Relaxed structures: PtPdSe2S2

One point defect at a time was put into PtPdSe2S2: Se-on-S antisite (next to 2 Pd and 1 S); S-on-Se antisite (next to 2 Pd and 1 Se); Pd-on-Pt antisite (site 2 of 2). The perfect cell has 24 atoms. Its lattice was held, and the atoms relaxed.

PtPdSe2S2 (P-1), relaxed in rev-vdW-DF2 (VASP):
{"group": "P-1", "cell": {"a": 5.592, "b": 5.709, "c": 7.892, "alpha": 88.81, "beta": 87.3, "gamma": 89.81}, "sites": [["Pd", "1f", 0.5, 0, 0.5], ["Pd", "1g", 0, 0.5, 0.5], ["Pt", "1a", 0, 0, 0], ["Pt", "1e", 0.5, 0.5, 0], ["S", "2i", 0.1027, 0.8819, 0.573], ["S", "2i", 0.1056, 0.6162, 0.0743], ["Se", "2i", 0.3861, 0.1101, 0.1074], ["Se", "2i", 0.3881, 0.386, 0.6066]]}

A neutral Se-on-S antisite (next to 2 Pd and 1 S) in PtPdSe2S2 (P-1), 24-atom cell, relaxed in rev-vdW-DF2 (VASP):
24
Lattice="5.5822 5.6997 -0.0711 5.5995 -5.7172 -0.1869 -5.4005 -0.0748 -7.7603" pbc="T T T"
Pt 0.221 -0.102 -7.884
Pt -2.569 -2.951 -7.845
Pt -2.577 2.756 -7.788
S -0.38 -2.287 -7.303
S -0.389 3.423 -7.253
Se 3.641 0.537 -7.094
Se -1.964 0.537 -6.985
Se 2.278 -2.222 -4.849
Se 2.223 3.46 -4.835
S 6.272 0.676 -4.724
S 0.632 0.618 -4.565
Pd 5.66 -2.938 -4.093
Pd 0.074 -2.865 -4.011
Pd 2.818 -0.018 -3.971
Pd -2.725 -0.019 -3.944
S -0.535 -0.699 -3.384
Se 5.101 -0.691 -3.334
Se 3.464 -3.555 -3.222
Se 3.458 2.208 -3.188
Se 7.814 -0.662 -1.006
Se 2.206 -0.661 -0.906
S 6.233 -3.549 -0.761
S 6.223 2.159 -0.705
Pt 0.031 -0.018 -0.001

A neutral S-on-Se antisite (next to 2 Pd and 1 Se) in PtPdSe2S2 (P-1), 24-atom cell, relaxed in rev-vdW-DF2 (VASP):
24
Lattice="5.5822 5.6997 -0.0711 5.5995 -5.7172 -0.1869 -5.4005 -0.0748 -7.7603" pbc="T T T"
Pt 5.761 -0.097 -8.009
Pt 0.169 -0.087 -7.874
Pt 2.96 2.763 -7.903
S -0.426 -2.272 -7.292
S -0.449 3.437 -7.248
Se 3.577 0.536 -7.109
Se -2.012 0.564 -6.98
Se 2.304 3.453 -4.825
S 2.283 -2.235 -4.693
S 6.296 0.632 -4.685
S 0.707 0.614 -4.534
Pd 0.156 -2.88 -3.965
Pd 2.91 -0.083 -4.009
Pd 0.105 2.816 -3.963
Pd -2.682 -0.023 -3.92
S 5.134 -0.718 -3.52
S -0.481 -0.694 -3.363
Se 3.505 -3.517 -3.27
Se 3.532 2.146 -3.213
Se 7.745 -0.653 -1.031
Se 2.162 -0.647 -0.891
S 6.179 -3.536 -0.757
S 6.173 2.171 -0.694
Pt 8.369 -2.87 -0.23

A neutral Pd-on-Pt antisite (site 2 of 2) in PtPdSe2S2 (P-1), 24-atom cell, relaxed in rev-vdW-DF2 (VASP):
24
Lattice="5.5822 5.6997 -0.0711 5.5995 -5.7172 -0.1869 -5.4005 -0.0748 -7.7603" pbc="T T T"
S -0.406 -2.268 -7.318
S -0.422 3.425 -7.251
Se 3.606 0.558 -7.094
Se -2.004 0.546 -7.007
Se 2.286 -2.255 -4.863
Se 2.283 3.449 -4.796
S 6.274 0.617 -4.674
S 0.678 0.622 -4.517
Pd 0.1 -2.896 -3.974
Pd 2.891 -0.046 -4.009
Pd -2.7 -0.037 -3.88
Pd 0.091 2.812 -3.916
S 5.104 -0.714 -3.501
S -0.493 -0.71 -3.344
Se 3.498 -3.541 -3.222
Se 3.495 2.163 -3.155
Se 7.785 -0.638 -1.011
Se 2.175 -0.65 -0.925
S 6.204 -3.517 -0.767
S 6.187 2.175 -0.7
Pt 2.8 -2.859 -0.093
Pt 5.591 -0.009 -0.129
Pd 0 0 0
Pt 2.791 2.85 -0.036
